Computed properties of CdHgZn2Te2Se2 (Cm)

CdHgZn2Te2Se2 was modelled from CdHgZn2Te4 (Cm; itself made from ZnTe by substitution) by replacing 50% of the Te by Se in an ordered pattern.

We optimised the atoms and lattice with plane-wave HSE06 in our DFT code, keeping the symmetry. For comparison we relaxed it with r2SCAN (our DFT code) and the machine-learned potential PET-OMat-S.

Computing times, on virtual CPUs of a shared AMD EPYC server
Method | k-points | One run
HSE06 (our DFT code) | 4×3×4 | 1.9 min on 2 CPUs
r2SCAN (our DFT code) | 5×4×5 | 2.7 min on 1 CPU
r2SCAN+D4 (VASP) | 5×4×5 | not given
TASK (VASP) | 5×4×5 | not given
DD-RSH-CAM (VASP) | 3×2×3 | not given
PET-OMat-S | n/a | under 1 s on 1 CPU
One run is the wall time to compute the 8-atom cell from scratch, at fixed geometry with those k-points, plus any analysis of its bands, orbitals and charges, which differs between methods. One run of DD-RSH-CAM (VASP) leaves out the run for its permittivity. Semilocal runs correct the energies, forces and stresses of HSE06 (our DFT code) for a coarse k-mesh, and a single run's time leaves them out.

Spin-orbit coupling is left out of the properties listed below, though the crystal holds Hg and Te. The HSE06 k-mesh is coarse, which can put its gap about 0.05 eV off.

The crystal is monoclinic (Cm). Its primitive cell in JSON:
{"lattice_angstrom": [[0.0, 4.3284, 0.0], [-3.4859, 0.0, 6.6596], [8.0624, -2.1642, -0.0045]], "species": ["Zn", "Zn", "Cd", "Se", "Se", "Te", "Te", "Hg"], "fractional": [[0.7466, 0.0926, 0.4933], [0.9954, 0.6697, 0.9908], [0.5049, 0.156, 0.0098], [0.6912, 0.3466, 0.3825], [0.4427, 0.7602, 0.8854], [0.9322, 0.276, 0.8645], [0.1826, 0.863, 0.3653], [0.2543, 0.5859, 0.5085]]}

Property | Method and value
Band gap (eV) | HSE06 gives 0.98, r2SCAN gives 0.55
Formation energy (eV/atom) | HSE06 gives −0.586, r2SCAN gives −0.540, PET-OMat-S gives −0.449
Volume per atom (Å³) | HSE06 gives 29.04, r2SCAN gives 28.80, PET-OMat-S gives 29.89
Bulk modulus (GPa) | PET-OMat-S gives 42

In HSE06 the gap is direct. LDA in the program Quantum ESPRESSO disagrees on the band gap, giving 0.00 eV. PBEsol in our DFT code disagrees on the band gap, giving 0.13 eV.

At 0 K, HSE06 finds no imaginary vibration at the zone centre. Its HSE06 energy of mixing from CdHgZn2Te4 and CdHgZn2Se4 in the Cm structure is +14 meV/atom.